Relaxed structures: CaCu4Al8

In CaCu4Al8, a fraction x of the Cu atoms was replaced by Au. Every composition used one cell of 13 atoms with 4 of these sites, and the atoms and the lattice relaxed.

CaCu4Al8 (I4/mmm), relaxed in r2SCAN (VASP):
{"group": "I4/mmm", "cell": {"a": 8.772, "c": 5.1}, "sites": [["Al", "8i", 0, 0.3485, 0], ["Al", "8j", 0, 0.221, 0.5], ["Ca", "2a", 0, 0, 0], ["Cu", "8f", 0.25, 0.25, 0.25]]}

CaCu4Al8 (I4/mmm), relaxed in PBEsol (VASP):
{"group": "I4/mmm", "cell": {"a": 8.763, "c": 5.1}, "sites": [["Al", "8i", 0, 0.3473, 0], ["Al", "8j", 0, 0.2201, 0.5], ["Ca", "2a", 0, 0, 0], ["Cu", "8f", 0.25, 0.25, 0.25]]}

CaCu3AuAl8 (C2/m), relaxed in PBEsol (VASP):
{"group": "C2/m", "cell": {"a": 5.19, "b": 12.541, "c": 6.74, "beta": 112.2}, "sites": [["Al", "8j", 0.1007, 0.3886, 0.2154], ["Al", "8j", 0.1789, 0.1767, 0.3444], ["Au", "2c", 0, 0, 0.5], ["Ca", "2a", 0, 0, 0], ["Cu", "2d", 0, 0.5, 0.5], ["Cu", "4e", 0.25, 0.25, 0]]}

CaCu2Au2Al8 (C2/m), relaxed in PBEsol (VASP):
{"group": "C2/m", "cell": {"a": 10.342, "b": 8.887, "c": 5.273, "beta": 120.02}, "sites": [["Al", "4g", 0, 0.3507, 0], ["Al", "4h", 0, 0.2189, 0.5], ["Al", "4i", 0.1492, 0.5, 0.6319], ["Al", "4i", 0.2155, 0, 0.7011], ["Au", "4e", 0.25, 0.25, 0], ["Ca", "2a", 0, 0, 0], ["Cu", "4f", 0.25, 0.25, 0.5]]}

CaCuAu3Al8 (C2/m), unstable to distortion according to a learned potential, relaxed in PBEsol (VASP):
{"group": "C2/m", "cell": {"a": 5.41, "b": 12.648, "c": 6.882, "beta": 112.52}, "sites": [["Al", "8j", 0.1021, 0.3936, 0.2195], ["Al", "8j", 0.1908, 0.1732, 0.3568], ["Au", "2c", 0, 0, 0.5], ["Au", "4e", 0.25, 0.25, 0], ["Ca", "2a", 0, 0, 0], ["Cu", "2d", 0, 0.5, 0.5]]}

CaAu4Al8 (I4/mmm), unstable to distortion according to a learned potential, relaxed in PBEsol (VASP):
{"group": "I4/mmm", "cell": {"a": 8.989, "c": 5.56}, "sites": [["Al", "8i", 0, 0.3521, 0], ["Al", "8j", 0, 0.2152, 0.5], ["Au", "8f", 0.25, 0.25, 0.25], ["Ca", "2a", 0, 0, 0]]}
